Crystal record: Pt5NiSi6 (C2/m)

This crystal was derived from Co5NiSi6 (C2/m; itself made from CoSi by substitution) by replacing Co by Pt.

Method
VASP relaxed the cell in PBEsol, with PBE PAW potentials (Si, Ni, Pt), a 450 eV cutoff, Gaussian smearing of 0.1 eV.

Computing times, on virtual CPUs of a shared Intel Xeon server
Method | k-points | One run
PBEsol (VASP) | 8×8×8 | 2.4 min on 6 CPUs
r2SCAN (VASP) | 8×8×8 | 6.6 min on 8 CPUs
One run is the wall time to compute the 12-atom cell from scratch, at fixed geometry with those k-points, plus any analysis of its bands, orbitals and charges, which differs between methods.

An atom moved by 1.2 Å as the cell relaxed, so its bonds may not be those that it was built with. The cell's proportions changed by 56% as it relaxed. A machine-learned potential finds that this structure, once disturbed, distorts and gains at least 27 meV per atom. The properties listed below are for a state with no moment on Ni. The density of states is a broadened average over interpolated bands, and can be 20% or more from the value at the Fermi level itself.

Structure
The crystal is monoclinic (C2/m). Its primitive cell in POSCAR format:
Pt5NiSi6
1.0
0 -3.444 0
-8.0363 1.722 0.0852
-2.604 1.722 -6.2563
Si Pt Ni
6 5 1
Direct
0.9596 0.1785 0.7407
0.299 0.9065 0.6915
0.0404 0.8215 0.2593
0.6554 0.4792 0.8316
0.3446 0.5208 0.1684
0.701 0.0935 0.3085
0.1492 0.2662 0.0322
0.3484 0.2287 0.4681
0.8508 0.7338 0.9678
0.6516 0.7713 0.5319
0 0.5 0.5
0.5 0 0

Properties
Formation energy (eV/atom): PBEsol gives −0.539
Volume per atom (Å³): PBEsol gives 14.49
Density of states within 0.4 eV of E_F (states/eV per atom): PBEsol gives 0.36

It has no band gap in PBEsol. The machine-learned potential MACE-MPA-0 has no result, as it relaxes the crystal to another structure.